Crystal record: Zr4VC5 (I4/m)

Zr4VC5 was built from Hf4NbC5 (I4/m) by replacing Hf by Zr, then replacing Nb by V.

Our DFT code relaxed the cell in r2SCAN, with our DFT code's soft PAW datasets, plane waves to 500 eV, Gaussian smearing of 0.1 eV. A copy was also relaxed with PBEsol (our DFT code), the machine-learned potential PET-OMat-S and SG4 (VASP).

Computing times, on virtual CPUs of a shared Intel Xeon server
Method | k-points | One run
r2SCAN (our DFT code) | 8×8×8 | 1.8 min on 1 CPU
PBEsol (our DFT code) | 8×8×8 | 62 s on 1 CPU
SG4 (VASP) | 8×8×8 | not given
PET-OMat-S | n/a | under 1 s on 1 CPU
One run is the wall time to compute the 10-atom cell from scratch, at fixed geometry with those k-points, plus any analysis of its bands, orbitals and charges, which differs between methods.

The formation energy's elemental references include diamond-cubic C. SG4 is a GGA for solids, built on the semiclassical atom's expansion to fourth order. The density of states is a broadened average over interpolated bands, and can be 20% or more from the value at the Fermi level itself.

data_Zr4VC5
_symmetry_space_group_name_H-M 'I4/m'
_symmetry_Int_Tables_number 87
_cell_length_a 7.276
_cell_length_b 7.276
_cell_length_c 4.632
_cell_angle_alpha 90
_cell_angle_beta 90
_cell_angle_gamma 90
loop_
_atom_site_label
_atom_site_fract_x
_atom_site_fract_y
_atom_site_fract_z
C1 0 0 0.5
C2 0.2891 0.0973 0
V1 0 0 0
Zr1 0.2018 0.401 0

Property | r2SCAN | PBEsol | PET-OMat-S | SG4
Formation energy (eV/atom) | −0.865 | −0.753 | −0.739 | −0.742
Volume per atom (Å³) | 12.26 | 11.95 | 12.27 | 11.93
Bulk modulus (GPa) | 238 | 245 | 222 | n/a
Density of states at E_F (states/eV per atom) | 0.29 | 0.32 | n/a | 0.31
Shear modulus (GPa) | 173 | 172 | 155 | n/a
Debye temperature from elasticity (K) | 740 | 735 | 700 | n/a
Highest phonon at Γ (cm⁻¹) | n/a | 644 | 623 | n/a

It has no band gap in r2SCAN, and the states at the Fermi level are mainly V d, C p and Zr d.

At 0 K, PBEsol finds it unstable, with imaginary vibration at the zone centre (down to 112i cm⁻¹).